Relaxed structures: Al3As2Sb

In Al3As2Sb, one As atom in 8 (site 1 of 2) was replaced by P, Sn or Te. All runs used one cell of 24 atoms, in which the atoms and the lattice relaxed.

P substituting for As (site 1 of 2) in Al3As2Sb (P3m1), 1 in 8, relaxed in PBE (VASP):
{"group": "P3m1", "cell": {"a": 8.316, "c": 10.195}, "sites": [["Al", "1a", 0, 0, 0.6434], ["Al", "1b", "1/3", "2/3", 0.0173], ["Al", "1c", "2/3", "1/3", 0.3334], ["Al", "3d", 0, 0.5, 0.652], ["Al", "3d", 0.1631, 0.3262, 0.3354], ["Al", "3d", 0.3324, 0.1662, 0.0133], ["As", "1c", "2/3", "1/3", 0.0888], ["As", "3d", 0.0003, 0.5002, 0.4089], ["As", "3d", 0.1659, 0.3319, 0.0917], ["P", "1a", 0, 0, 0.4081], ["Sb", "1b", "1/3", "2/3", 0.7541], ["Sb", "3d", 0.3308, 0.1654, 0.7503]]}

Sn substituting for As (site 1 of 2) in Al3As2Sb (P3m1), 1 in 8, relaxed in PBE (VASP):
{"group": "P3m1", "cell": {"a": 8.372, "c": 10.379}, "sites": [["Al", "1a", 0, 0, 0.6651], ["Al", "1b", "1/3", "2/3", 0.006], ["Al", "1c", "2/3", "1/3", 0.3342], ["Al", "3d", 0.1717, 0.3435, 0.3274], ["Al", "3d", 0.336, 0.168, 0.0178], ["Al", "3d", 0.5003, 0.0005, 0.6476], ["As", "1c", "2/3", "1/3", 0.0956], ["As", "3d", 0.1689, 0.3378, 0.0866], ["As", "3d", 0.5002, 0.0004, 0.4083], ["Sb", "1b", "1/3", "2/3", 0.747], ["Sb", "3d", 0.3396, 0.1698, 0.7582], ["Sn", "1a", 0, 0, 0.4145]]}

Te substituting for As (site 1 of 2) in Al3As2Sb (P3m1), 1 in 8, relaxed in PBE (VASP):
{"group": "P3m1", "cell": {"a": 8.451, "c": 10.251}, "sites": [["Al", "1a", 0, 0, 0.6745], ["Al", "1b", "1/3", "2/3", 0.0134], ["Al", "1c", "2/3", "1/3", 0.3314], ["Al", "3d", 0.0025, 0.5012, 0.6521], ["Al", "3d", 0.1802, 0.3605, 0.3259], ["Al", "3d", 0.3363, 0.1681, 0.0175], ["As", "1c", "2/3", "1/3", 0.0899], ["As", "3d", 0.1673, 0.3345, 0.0853], ["As", "3d", 0.5013, 0.0027, 0.4091], ["Sb", "1b", "1/3", "2/3", 0.7511], ["Sb", "3d", 0.3398, 0.1699, 0.7536], ["Te", "1a", 0, 0, 0.4093]]}
